Relaxed structures: In5AlSb6

In In5AlSb6, every Sb atom was replaced by N, P or As. Each began in the structure of In5AlSb6, and the atoms and the lattice relaxed within its symmetry.

In5AlSb6 (Cm), relaxed in r2SCAN (VASP):
{"group": "Cm", "cell": {"a": 19.972, "b": 4.593, "c": 9.189, "beta": 103.31}, "sites": [["Al", "2a", 0.0003, 0, 0.0001], ["In", "2a", 0.1641, 0.5, 0.8357], ["In", "2a", 0.166, 0.5, 0.3292], ["In", "2a", 0.3336, 0, 0.6719], ["In", "2a", 0.3362, 0, 0.1633], ["In", "2a", 0.5, 0.5, 0.4999], ["Sb", "2a", 0.0793, 0, 0.7992], ["Sb", "2a", 0.0802, 0, 0.2806], ["Sb", "2a", 0.248, 0.5, 0.6262], ["Sb", "2a", 0.2519, 0.5, 0.1236], ["Sb", "2a", 0.4159, 0, 0.4592], ["Sb", "2a", 0.4245, 0, 0.9612]]}

In5AlSb6 (Cm), relaxed in BLYP (SIESTA):
{"group": "Cm", "cell": {"a": 20.708, "b": 4.762, "c": 9.531, "beta": 103.31}, "sites": [["Al", "2a", 0.0006, 0, 0.0001], ["In", "2a", 0.1642, 0.5, 0.8359], ["In", "2a", 0.1658, 0.5, 0.3289], ["In", "2a", 0.3338, 0, 0.6721], ["In", "2a", 0.3363, 0, 0.1631], ["In", "2a", 0.4997, 0.5, 0.5], ["Sb", "2a", 0.0792, 0, 0.7995], ["Sb", "2a", 0.0799, 0, 0.2801], ["Sb", "2a", 0.248, 0.5, 0.6262], ["Sb", "2a", 0.2518, 0.5, 0.1236], ["Sb", "2a", 0.4158, 0, 0.459], ["Sb", "2a", 0.4248, 0, 0.9615]]}

In5AlN6 (Cm), relaxed in r2SCAN (VASP):
{"group": "Cm", "cell": {"a": 15.098, "b": 3.452, "c": 6.943, "beta": 103.31}, "sites": [["Al", "2a", 0.0011, 0, 0.0001], ["In", "2a", 0.001, 0, 0.5006], ["In", "2a", 0.1609, 0.5, 0.8383], ["In", "2a", 0.1643, 0.5, 0.3242], ["In", "2a", 0.3355, 0, 0.6759], ["In", "2a", 0.3397, 0, 0.162], ["N", "2a", 0.0736, 0, 0.8096], ["N", "2a", 0.0749, 0, 0.2645], ["N", "2a", 0.2457, 0.5, 0.6264], ["N", "2a", 0.2533, 0.5, 0.1226], ["N", "2a", 0.4161, 0, 0.4607], ["N", "2a", 0.4339, 0, 0.9651]]}

In5AlN6 (Cm), relaxed in PBE (Quantum ESPRESSO):
{"group": "Cm", "cell": {"a": 15.206, "b": 3.477, "c": 6.99, "beta": 103.3}, "sites": [["Al", "2a", 0.0011, 0, 0.0001], ["In", "2a", 0.0008, 0, 0.5006], ["In", "2a", 0.1611, 0.5, 0.8382], ["In", "2a", 0.1643, 0.5, 0.3244], ["In", "2a", 0.3354, 0, 0.6757], ["In", "2a", 0.3395, 0, 0.1619], ["N", "2a", 0.0738, 0, 0.8092], ["N", "2a", 0.0751, 0, 0.2651], ["N", "2a", 0.2459, 0.5, 0.6264], ["N", "2a", 0.2532, 0.5, 0.1227], ["N", "2a", 0.4161, 0, 0.4605], ["N", "2a", 0.4337, 0, 0.9651]]}

In5AlN6 (Cm), relaxed in BLYP (SIESTA):
{"group": "Cm", "cell": {"a": 15.537, "b": 3.549, "c": 7.132, "beta": 103.28}, "sites": [["Al", "2a", 0.4987, 0.5, 0.9998], ["In", "2a", 0.1603, 0.5, 0.8385], ["In", "2a", 0.1644, 0.5, 0.3238], ["In", "2a", 0.336, 0, 0.6761], ["In", "2a", 0.3392, 0, 0.1616], ["In", "2a", 0.4994, 0.5, 0.4994], ["N", "2a", 0.0656, 0.5, 0.0343], ["N", "2a", 0.0839, 0.5, 0.5397], ["N", "2a", 0.2467, 0, 0.8776], ["N", "2a", 0.2542, 0, 0.3733], ["N", "2a", 0.4252, 0.5, 0.7361], ["N", "2a", 0.4265, 0.5, 0.1897]]}

In5AlP6 (Cm), relaxed in PBE (Quantum ESPRESSO):
{"group": "Cm", "cell": {"a": 18.111, "b": 4.154, "c": 8.311, "beta": 103.27}, "sites": [["Al", "2a", 0.4995, 0.5, 0.9999], ["In", "2a", 0.0001, 0, 0.5001], ["In", "2a", 0.1628, 0.5, 0.8374], ["In", "2a", 0.166, 0.5, 0.3269], ["In", "2a", 0.3344, 0, 0.6722], ["In", "2a", 0.3367, 0, 0.1633], ["P", "2a", 0.073, 0.5, 0.0379], ["P", "2a", 0.0841, 0.5, 0.5405], ["P", "2a", 0.2476, 0, 0.8767], ["P", "2a", 0.2525, 0, 0.3735], ["P", "2a", 0.4211, 0.5, 0.7233], ["P", "2a", 0.4221, 0.5, 0.1983]]}

In5AlP6 (Cm), relaxed in BLYP (SIESTA):
{"group": "Cm", "cell": {"a": 18.561, "b": 4.254, "c": 8.515, "beta": 103.27}, "sites": [["Al", "2a", 0.0007, 0, 0.0001], ["In", "2a", 0.1634, 0.5, 0.8366], ["In", "2a", 0.1654, 0.5, 0.3278], ["In", "2a", 0.3341, 0, 0.673], ["In", "2a", 0.337, 0, 0.1627], ["In", "2a", 0.4998, 0.5, 0.5001], ["P", "2a", 0.0779, 0, 0.8021], ["P", "2a", 0.0788, 0, 0.2763], ["P", "2a", 0.2476, 0.5, 0.6265], ["P", "2a", 0.2522, 0.5, 0.1233], ["P", "2a", 0.4159, 0, 0.4592], ["P", "2a", 0.427, 0, 0.9624]]}

In5AlAs6 (Cm), relaxed in BLYP (SIESTA):
{"group": "Cm", "cell": {"a": 19.246, "b": 4.42, "c": 8.851, "beta": 103.3}, "sites": [["Al", "2a", 0.4993, 0.5, 0.9999], ["As", "2a", 0.0735, 0.5, 0.0379], ["As", "2a", 0.0842, 0.5, 0.5408], ["As", "2a", 0.2479, 0, 0.8765], ["As", "2a", 0.2523, 0, 0.3737], ["As", "2a", 0.4209, 0.5, 0.7225], ["As", "2a", 0.4217, 0.5, 0.1987], ["In", "2a", 0.0002, 0, 0.4999], ["In", "2a", 0.1631, 0.5, 0.8374], ["In", "2a", 0.166, 0.5, 0.3272], ["In", "2a", 0.3345, 0, 0.6719], ["In", "2a", 0.3363, 0, 0.1636]]}

In5AlAs6 (Cm), held on the lattice of In5AlSb6, relaxed in r2SCAN (VASP):
{"group": "Cm", "cell": {"a": 19.972, "b": 4.593, "c": 9.189, "beta": 103.3}, "sites": [["Al", "2a", 0.4981, 0.5, 0.9995], ["As", "2a", 0.0744, 0.5, 0.0379], ["As", "2a", 0.0841, 0.5, 0.5412], ["As", "2a", 0.2481, 0, 0.8762], ["As", "2a", 0.252, 0, 0.3739], ["As", "2a", 0.4207, 0.5, 0.722], ["As", "2a", 0.4211, 0.5, 0.1989], ["In", "2a", 0.0015, 0, 0.5], ["In", "2a", 0.1635, 0.5, 0.8363], ["In", "2a", 0.1661, 0.5, 0.3286], ["In", "2a", 0.3348, 0, 0.673], ["In", "2a", 0.3357, 0, 0.1626]]}

In5AlAs6 (Cm), held on the lattice of In5AlSb6, relaxed in PBE (Quantum ESPRESSO):
{"group": "Cm", "cell": {"a": 20.17, "b": 4.641, "c": 9.289, "beta": 103.33}, "sites": [["Al", "2a", 0.4979, 0.5, 0.9994], ["As", "2a", 0.074, 0.5, 0.0377], ["As", "2a", 0.0842, 0.5, 0.5413], ["As", "2a", 0.248, 0, 0.8762], ["As", "2a", 0.2521, 0, 0.3739], ["As", "2a", 0.4209, 0.5, 0.7224], ["As", "2a", 0.4212, 0.5, 0.1985], ["In", "2a", 0.0016, 0, 0.5001], ["In", "2a", 0.1633, 0.5, 0.8365], ["In", "2a", 0.166, 0.5, 0.3284], ["In", "2a", 0.3349, 0, 0.6733], ["In", "2a", 0.3358, 0, 0.1624]]}

In5AlAs6 (Cm), held on the lattice of In5AlSb6, relaxed in BLYP (SIESTA):
{"group": "Cm", "cell": {"a": 20.707, "b": 4.762, "c": 9.531, "beta": 103.32}, "sites": [["Al", "2a", 0.0024, 0, 0.0007], ["As", "2a", 0.0786, 0, 0.8023], ["As", "2a", 0.0788, 0, 0.2765], ["As", "2a", 0.2478, 0.5, 0.6262], ["As", "2a", 0.2521, 0.5, 0.1237], ["As", "2a", 0.4157, 0, 0.4586], ["As", "2a", 0.4265, 0, 0.9627], ["In", "2a", 0.1642, 0.5, 0.8379], ["In", "2a", 0.1649, 0.5, 0.3262], ["In", "2a", 0.334, 0, 0.6721], ["In", "2a", 0.3368, 0, 0.1632], ["In", "2a", 0.4981, 0.5, 0.4999]]}
